Relaxed structures: HfZrTa2S8

One point defect at a time was put into HfZrTa2S8: S vacancy (next to 2 Hf and 1 Ta); Zr-on-Ta antisite (site 2 of 2). The perfect cell has 24 atoms. Its lattice was held, and the atoms relaxed.

A neutral S vacancy (next to 2 Hf and 1 Ta) in HfZrTa2S8 (P2/m), 24-atom cell, relaxed in PBE+D3(BJ) (VASP):
23
Lattice="0 -6.8939 0 6.0094 -3.447 -0.0069 -0.0132 3.447 11.4966" pbc="T T T"
Hf 2.994 -8.597 0.003
Hf 2.994 -5.19 0.003
S 5.072 -8.643 1.49
S 5.072 -5.145 1.49
S 1.975 -3.447 1.51
S 4.057 -6.894 4.208
S 0.947 -5.18 4.236
S 4.068 -3.447 4.223
S 0.947 -1.714 4.236
Ta -0.004 -3.447 5.729
Ta 6.002 -3.447 5.748
Zr 3 -5.171 5.753
Zr 3 -1.723 5.753
S 5.062 -5.175 7.25
S 1.921 -3.447 7.273
S 5.062 -1.719 7.25
S 1.926 0 7.285
S 4.043 -3.447 9.98
S 0.952 -1.715 10.003
S 4.012 0 10
S 0.952 1.715 10.003
Ta 5.992 -3.447 11.475
Ta 5.965 0 11.459

A neutral Zr-on-Ta antisite (site 2 of 2) in HfZrTa2S8 (P2/m), 24-atom cell, relaxed in PBE+D3(BJ) (VASP):
{"group": "C2/m", "cell": {"a": 12.019, "b": 6.894, "c": 12.96, "beta": 117.49}, "sites": [["Hf", "4g", 0, 0.25, 0], ["S", "4i", 0.0948, 0.5, 0.3672], ["S", "4i", 0.0992, 0, 0.3652], ["S", "4i", 0.153, 0.5, 0.1316], ["S", "4i", 0.153, 0, 0.1311], ["S", "8j", 0.1048, 0.2504, 0.8697], ["S", "8j", 0.147, 0.2579, 0.6326], ["Ta", "2d", 0, 0.5, 0.5], ["Ta", "4i", 0.2496, 0, 0.9994], ["Zr", "2c", 0, 0, 0.5], ["Zr", "4f", 0.25, 0.25, 0.5]]}
